Relaxed structures: In5Ga3Sb8

In In5Ga3Sb8, one Ga atom in 6 (site 3 of 3) was replaced by Si, Ge or Sn. All runs used one cell of 32 atoms, in which the atoms and the lattice relaxed.

In5Ga3Sb8 (P1), relaxed in r2SCAN:
32
Lattice="-7.5179 2.2655 -0.0009 -0.0018 9.0558 0.0035 -4.7871 -2.2689 -15.4277" pbc="T T T"
Sb -11.667 2.261 -13.834
Sb -11.668 6.789 -13.833
In -8.871 2.262 -13.444
In -8.872 6.789 -13.443
Sb -8.064 -0.004 -12.003
Sb -8.065 4.524 -12.001
Ga -5.458 -0.002 -11.478
Ga -5.459 4.525 -11.477
Sb -4.855 2.26 -10.092
Sb -4.856 6.788 -10.09
In -9.564 4.527 -9.628
In -9.565 9.055 -9.626
Sb -8.773 2.261 -8.175
Sb -8.774 6.789 -8.173
Ga -6.147 2.263 -7.715
Ga -6.148 6.791 -7.713
Sb -5.551 4.526 -6.324
Sb -5.552 9.054 -6.323
In -2.753 0 -5.8
In -2.753 4.527 -5.799
Sb -1.954 2.262 -4.348
Sb -1.955 6.79 -4.346
Ga -6.841 4.528 -3.948
Ga -6.842 9.056 -3.946
Sb -6.232 2.263 -2.575
Sb -6.232 6.791 -2.574
In -3.467 2.265 -1.987
In -3.468 6.793 -1.985
Sb -2.779 4.527 -0.491
Sb -2.78 9.055 -0.49
In -0.001 0.001 -0.001
In -0.002 4.529 0.001

In5Ga3Sb8 (P1), relaxed in PBEsol:
32
Lattice="-7.4808 2.256 0.0011 -0.0031 9.0138 0.004 -4.759 -2.2585 -15.3372" pbc="T T T"
Sb -11.607 2.251 -13.753
Sb -11.609 6.758 -13.751
In -8.826 2.252 -13.364
In -8.828 6.759 -13.362
Sb -8.021 -0.003 -11.932
Sb -8.023 4.504 -11.93
Ga -5.425 -0.002 -11.409
Ga -5.427 4.505 -11.407
Sb -4.828 2.25 -10.033
Sb -4.83 6.757 -10.031
In -9.517 4.507 -9.57
In -9.519 9.014 -9.568
Sb -8.728 2.252 -8.125
Sb -8.729 6.759 -8.123
Ga -6.112 2.253 -7.666
Ga -6.114 6.76 -7.664
Sb -5.523 4.505 -6.286
Sb -5.524 9.012 -6.284
In -2.741 -0.001 -5.766
In -2.742 4.506 -5.764
Sb -1.944 2.252 -4.323
Sb -1.946 6.758 -4.321
Ga -6.805 4.508 -3.92
Ga -6.806 9.014 -3.918
Sb -6.201 2.253 -2.558
Sb -6.202 6.76 -2.556
In -3.451 2.254 -1.975
In -3.452 6.761 -1.973
Sb -2.764 4.506 -0.488
Sb -2.765 9.013 -0.486
In -7.479 2.257 -0.001
In -7.481 6.764 0.001

In5Ga3Sb8 (P1), relaxed in r2SCAN+D3(BJ)-ATM:
32
Lattice="-7.4834 2.2554 0.0001 -0.0017 9.0157 0.0028 -4.7626 -2.2578 -15.3598" pbc="T T T"
Sb -11.613 2.252 -13.77
Sb -11.614 6.759 -13.769
In -8.828 2.253 -13.385
In -8.829 6.76 -13.384
Sb -8.024 -0.003 -11.949
Sb -8.024 4.505 -11.947
Ga -5.429 -0.002 -11.425
Ga -5.43 4.506 -11.424
Sb -4.832 2.251 -10.046
Sb -4.833 6.759 -10.045
In -9.52 4.507 -9.586
In -9.521 9.015 -9.585
Sb -8.731 2.252 -8.138
Sb -8.732 6.76 -8.136
Ga -6.116 2.253 -7.679
Ga -6.117 6.761 -7.678
Sb -5.526 4.506 -6.296
Sb -5.527 9.014 -6.295
In -2.741 0 -5.776
In -2.742 4.508 -5.775
Sb -1.944 2.252 -4.33
Sb -1.945 6.76 -4.328
Ga -6.808 4.508 -3.93
Ga -6.809 9.016 -3.929
Sb -6.204 2.253 -2.565
Sb -6.205 6.761 -2.563
In -3.451 2.255 -1.98
In -3.452 6.762 -1.978
Sb -2.766 4.507 -0.489
Sb -2.767 9.015 -0.488
In -7.482 2.256 -0.002
In -7.483 6.764 0

Si substituting for Ga (site 3 of 3) in In5Ga3Sb8 (P1), 1 in 6, relaxed in r2SCAN:
32
Lattice="-7.5125 2.2861 -0.0012 -0.0147 9.096 -0.034 -4.7597 -2.2085 -15.4083" pbc="T T T"
In -4.775 2.345 -15.408
Sb -11.652 2.346 -13.772
Sb -11.625 6.914 -13.843
In -8.823 6.867 -13.472
In -8.82 2.341 -13.413
Sb -7.975 0.052 -11.983
Sb -8.037 4.619 -11.999
Ga -5.428 4.599 -11.501
Si -5.41 0.043 -11.442
Sb -4.861 2.319 -10.124
Sb -4.843 6.88 -10.14
In -9.556 4.574 -9.642
In -9.53 9.153 -9.64
Sb -8.768 2.328 -8.158
Sb -8.789 6.861 -8.203
Ga -6.142 2.291 -7.714
Ga -6.156 6.867 -7.742
Sb -5.547 4.587 -6.363
Sb -5.566 9.13 -6.344
In -2.757 0.015 -5.78
In -2.757 4.569 -5.813
Sb -1.956 2.301 -4.362
Sb -1.968 6.841 -4.368
Ga -6.834 4.573 -3.977
Ga -6.85 9.119 -3.959
Sb -6.231 2.315 -2.578
Sb -6.249 6.841 -2.587
In -3.467 2.289 -2.001
In -3.485 6.826 -2.009
Sb -2.798 4.56 -0.5
Sb -2.789 9.112 -0.544
In -0.02 9.084 -0.035

Si substituting for Ga (site 3 of 3) in In5Ga3Sb8 (P1), 1 in 6, relaxed in PBEsol:
32
Lattice="-7.4739 2.2762 0.0008 -0.0156 9.0533 -0.0347 -4.7301 -2.1961 -15.331" pbc="T T T"
In -4.745 2.337 -15.33
Sb -11.554 6.885 -13.776
Sb -11.584 2.338 -13.707
In -8.765 6.837 -13.406
In -8.766 2.332 -13.345
Sb -7.933 0.055 -11.922
Sb -7.994 4.599 -11.936
Ga -5.395 4.578 -11.453
Si -5.376 0.046 -11.392
Sb -4.833 2.305 -10.069
Sb -4.814 6.856 -10.088
In -9.505 4.55 -9.59
In -9.477 9.116 -9.59
Sb -8.75 6.83 -8.163
Sb -8.724 2.319 -8.109
Ga -6.109 2.278 -7.668
Ga -6.127 6.839 -7.702
Sb -5.517 4.569 -6.337
Sb -5.539 9.088 -6.308
In -2.743 4.55 -5.784
In -2.746 0.014 -5.746
Sb -1.947 2.291 -4.342
Sb -1.959 6.81 -4.345
Ga -6.797 4.551 -3.957
Ga -6.813 9.077 -3.931
Sb -6.198 2.307 -2.562
Sb -6.22 6.808 -2.572
In -3.447 2.279 -1.992
In -3.468 6.792 -1.999
Sb -2.784 4.538 -0.498
Sb -2.774 9.069 -0.546
In -0.02 9.042 -0.036

Ge substituting for Ga (site 3 of 3) in In5Ga3Sb8 (P1), 1 in 6, relaxed in r2SCAN:
32
Lattice="-7.522 2.2843 -0.0022 -0.0122 9.0971 -0.0292 -4.7712 -2.2184 -15.4548" pbc="T T T"
Sb -11.658 2.353 -13.893
Sb -11.658 6.894 -13.885
In -8.847 2.34 -13.484
In -8.854 6.861 -13.51
Sb -8.06 0.055 -12.033
Sb -8.065 4.607 -12.036
Ge -5.42 0.041 -11.476
Ga -5.456 4.595 -11.542
Sb -4.856 2.378 -10.112
Sb -4.845 6.808 -10.112
In -9.559 4.581 -9.658
In -9.545 9.126 -9.655
Sb -8.783 2.316 -8.189
Sb -8.777 6.85 -8.204
Ga -6.155 2.302 -7.725
Ga -6.152 6.837 -7.73
Sb -5.561 9.127 -6.371
Sb -5.551 4.571 -6.339
In -2.753 0.017 -5.802
In -2.752 4.56 -5.82
Sb -1.953 2.292 -4.363
Sb -1.966 6.841 -4.383
Ga -6.841 4.564 -3.961
Ga -6.854 9.119 -3.991
Sb -6.237 2.294 -2.585
Sb -6.246 6.852 -2.61
In -3.471 2.281 -2.004
In -3.482 6.833 -2.02
Sb -2.798 4.562 -0.518
Sb -2.791 9.108 -0.533
In -0.016 4.568 -0.035
In -0.015 9.082 -0.039

Ge substituting for Ga (site 3 of 3) in In5Ga3Sb8 (P1), 1 in 6, relaxed in PBEsol:
32
Lattice="-7.4813 2.2764 0.0005 -0.0133 9.0619 -0.0293 -4.7394 -2.2088 -15.3669" pbc="T T T"
Sb -11.588 2.343 -13.809
Sb -11.581 6.872 -13.808
In -8.789 2.332 -13.403
In -8.792 6.834 -13.432
Sb -8.008 0.055 -11.964
Sb -8.019 4.589 -11.965
Ga -5.419 4.576 -11.483
Ge -5.38 0.044 -11.407
Sb -4.826 2.371 -10.053
Sb -4.815 6.786 -10.06
In -9.506 4.561 -9.599
In -9.489 9.095 -9.599
Sb -8.734 6.825 -8.158
Sb -8.737 2.308 -8.137
Ga -6.121 2.292 -7.677
Ga -6.118 6.816 -7.686
Sb -5.52 4.556 -6.31
Sb -5.533 9.094 -6.33
In -2.741 0.017 -5.765
In -2.738 4.544 -5.787
Sb -1.959 6.815 -4.359
Sb -1.944 2.285 -4.341
Ga -6.817 9.084 -3.958
Ga -6.802 4.548 -3.939
Sb -6.204 2.289 -2.568
Sb -6.216 6.824 -2.589
In -3.451 2.272 -1.993
In -3.465 6.805 -2.007
Sb -2.784 4.543 -0.515
Sb -2.777 9.073 -0.535
In -0.017 4.55 -0.028
In -0.016 9.046 -0.039

Sn substituting for Ga (site 3 of 3) in In5Ga3Sb8 (P1), 1 in 6, relaxed in r2SCAN:
32
Lattice="-7.5457 2.296 -0.0008 -0.013 9.1412 -0.0328 -4.7812 -2.2228 -15.5278" pbc="T T T"
Sb -11.652 2.379 -14.1
Sb -11.712 6.926 -13.961
In -8.864 2.382 -13.588
In -8.905 6.877 -13.596
Sb -8.218 0.062 -12.117
Sb -8.097 4.635 -12.094
Ga -5.479 4.613 -11.605
Sn -5.427 0.044 -11.537
Sb -4.836 2.482 -10.085
Sb -4.846 6.754 -10.085
In -9.553 4.622 -9.682
In -9.567 9.159 -9.664
Sb -8.805 2.332 -8.222
Sb -8.78 6.886 -8.211
Ga -6.176 2.332 -7.723
Ga -6.163 6.86 -7.712
Sb -5.563 9.181 -6.401
Sb -5.565 4.593 -6.329
In -2.747 0.023 -5.824
In -2.753 4.58 -5.831
Sb -1.955 2.303 -4.376
Sb -1.967 6.88 -4.411
Ga -6.864 4.588 -3.959
Ga -6.87 9.167 -4.028
Sb -6.255 2.295 -2.612
Sb -6.257 6.901 -2.644
In -3.485 2.287 -2.016
In -3.489 6.876 -2.042
Sb -2.805 4.588 -0.55
Sb -2.807 9.153 -0.541
In -7.569 6.915 -0.09
In -7.565 11.392 -0.08

Sn substituting for Ga (site 3 of 3) in In5Ga3Sb8 (P1), 1 in 6, relaxed in PBEsol:
32
Lattice="-7.5109 2.2876 -0.002 -0.0156 9.0987 -0.0334 -4.7601 -2.2097 -15.4314" pbc="T T T"
Sb -11.596 2.37 -14.013
Sb -11.657 6.9 -13.882
In -8.822 2.376 -13.502
In -8.865 6.844 -13.517
Sb -8.186 0.063 -12.046
Sb -8.062 4.619 -12.017
Sn -5.408 0.046 -11.468
Ga -5.453 4.595 -11.537
Sb -4.814 2.469 -10.023
Sb -4.823 6.732 -10.026
In -9.513 4.6 -9.621
In -9.526 9.123 -9.603
Sb -8.765 2.326 -8.168
Sb -8.746 6.858 -8.163
Ga -6.148 2.319 -7.671
Ga -6.138 6.836 -7.664
Sb -5.54 9.14 -6.359
Sb -5.539 4.576 -6.297
In -2.739 0.023 -5.784
In -2.746 4.561 -5.794
Sb -1.946 2.295 -4.352
Sb -1.961 6.849 -4.384
Ga -6.84 9.124 -3.997
Ga -6.83 4.57 -3.936
Sb -6.227 2.289 -2.599
Sb -6.231 6.868 -2.626
In -3.472 2.276 -2.007
In -3.477 6.844 -2.029
Sb -2.793 4.566 -0.55
Sb -2.793 9.112 -0.543
In -7.536 6.883 -0.086
In -7.531 11.341 -0.083

Sn substituting for Ga (site 3 of 3) in In5Ga3Sb8 (P1), 1 in 6, relaxed in r2SCAN+D3(BJ)-ATM:
32
Lattice="-7.512 2.2857 -0.0005 -0.0125 9.1015 -0.0339 -4.7587 -2.2112 -15.4566" pbc="T T T"
Sb -11.6 2.371 -14.036
Sb -11.658 6.898 -13.897
In -8.825 2.372 -13.525
In -8.863 6.848 -13.534
Sb -8.178 0.064 -12.061
Sb -8.06 4.616 -12.038
Ga -5.454 4.594 -11.553
Sn -5.397 0.044 -11.479
Sb -4.815 2.477 -10.038
Sb -4.823 6.721 -10.037
In -9.512 4.603 -9.637
In -9.524 9.118 -9.621
Sb -8.766 2.323 -8.185
Sb -8.738 6.856 -8.173
Ga -6.148 2.323 -7.688
Ga -6.132 6.829 -7.675
Sb -5.538 9.142 -6.375
Sb -5.54 4.572 -6.299
In -2.736 0.024 -5.798
In -2.742 4.561 -5.805
Sb -1.944 2.293 -4.357
Sb -1.957 6.851 -4.393
Ga -6.838 9.128 -4.013
Ga -6.831 4.568 -3.939
Sb -6.228 2.285 -2.601
Sb -6.229 6.873 -2.635
In -3.47 2.276 -2.008
In -3.473 6.847 -2.035
Sb -2.793 4.568 -0.549
Sb -2.794 9.114 -0.54
In -7.533 6.887 -0.092
In -7.529 11.342 -0.081
